Relaxed structures: Mg2Cu5

Biaxial strain was applied to Mg2Cu5 in the (001) plane. Positive strain is tensile. The atoms and the rest of the lattice relaxed, so that the only stress is the imposed one.

Mg2Cu5 (I4/mmm), -1.5% biaxial strain in the (001) plane, relaxed in PBE (VASP):
{"group": "I4/mmm", "cell": {"a": 3.022, "c": 21.36}, "sites": [["Cu", "2a", 0, 0, 0], ["Cu", "4e", 0, 0, 0.1571], ["Cu", "4e", 0, 0, 0.2816], ["Mg", "4e", 0, 0, 0.4211]]}

Mg2Cu5 (I4/mmm), +1.5% biaxial strain in the (001) plane, relaxed in PBE (VASP):
{"group": "I4/mmm", "cell": {"a": 3.114, "c": 20.456}, "sites": [["Cu", "2a", 0, 0, 0], ["Cu", "4e", 0, 0, 0.1564], ["Cu", "4e", 0, 0, 0.2821], ["Mg", "4e", 0, 0, 0.4215]]}

Mg2Cu5 (I4/mmm), +3% biaxial strain in the (001) plane, relaxed in PBE (VASP):
{"group": "I4/mmm", "cell": {"a": 3.16, "c": 20.085}, "sites": [["Cu", "2a", 0, 0, 0], ["Cu", "4e", 0, 0, 0.1558], ["Cu", "4e", 0, 0, 0.2824], ["Mg", "4e", 0, 0, 0.4217]]}

Mg2Cu5 (I4/mmm), +3% biaxial strain in the (001) plane, other dimensions held, relaxed in PBE (VASP):
{"group": "I4/mmm", "cell": {"a": 3.16, "c": 20.894}, "sites": [["Cu", "2a", 0, 0, 0], ["Cu", "4e", 0, 0, 0.158], ["Cu", "4e", 0, 0, 0.2818], ["Mg", "4e", 0, 0, 0.4208]]}
